Crystal record: AgPdP (F-43m)

This crystal was derived from CuPdP (F-43m) by replacing Cu by Ag.

Our DFT code relaxed the cell in r2SCAN, with our DFT code's soft PAW datasets, plane waves to 500 eV, Gaussian smearing of 0.1 eV. A copy was also relaxed with the hybrid HSE06 (our DFT code).

Computing times, on virtual CPUs of a shared Intel Xeon server
Method | k-points | One run
r2SCAN (our DFT code) | 11×11×11 | 45 s on 1 CPU
rMS-RPBEl (VASP) | 11×11×11 | not given
SCAN (GPAW) | 11×11×11 | not given
HSE06 (our DFT code) | 9×9×9 | 43 s on 4 CPUs
HSE12s (our DFT code) | 9×9×9 | 51 s on 4 CPUs
RPA@r2SCAN (VASP) | n/a | not given
One run is the wall time to compute the 3-atom cell from scratch, at fixed geometry with those k-points, plus any analysis of its bands, orbitals and charges, which differs between methods. The RPA's time for a cell covers about twenty starts of its program, on the primitive cell and several k-meshes, which count as one run.

The formation energy's elemental references include orthorhombic P. The plasma energy is the unscreened one, from the bands' slopes on the Fermi surface, which was sampled on a fine grid of its own, and not on the k-mesh. It is not the plasmon's energy, which is shifted by transitions between bands. Among metals that have been measured, Drude fits to optical data mostly come within 10% of such values for simple and noble metals. They are up to about 40% lower for transition metals and their compounds, and lower still for strongly correlated ones. The resistivity is only the part that phonons cause in a perfect, ordered crystal, by the Boltzmann equation with harmonic phonons and no thermal expansion. In tests, half of 74 compounds measured 1.1 to 2 times r2SCAN's value, or 1.2 to 2.1 times PBEsol's, in part from their defects. A quarter measured more, carbides often several times as much, and a few about a third less than was computed. HSE06 tends to make a metal's bands too wide and its moments too large, so a GGA is often nearer to measurement.

The crystal is cubic (F-43m). Its primitive cell in fractional coordinates:
a, b, c = 4.142, 4.142, 4.142 Å; α, β, γ = 60°, 60°, 60°
P 0.75 0.75 0.75
Ag 0.5 0.5 0.5
Pd 0 0 0

Property | Method and value
Formation energy (eV/atom) | r2SCAN gives −0.051, HSE06 gives −0.062
Volume per atom (Å³) | r2SCAN gives 16.75, HSE06 gives 16.70
Resistivity from phonons at 300 K (mean over directions), in μΩ cm | r2SCAN gives 20.0
Drude plasma energy (mean over directions), in eV | r2SCAN gives 6.96

It has no band gap in r2SCAN, and the states at the Fermi level are mainly P p and Pd d. It has none in HSE06 or HSE12s either.

At 0 K, r2SCAN finds no imaginary vibration in a supercell of 192 atoms. The RPA's numerical error is about 5 meV per atom in a crystal with a clear gap and 15 in one without, or at times three times that, so it doesn't resolve smaller differences. In RPA@r2SCAN (VASP), at the r2SCAN geometry, this crystal's formation energy from the elements is 0.043 eV/atom.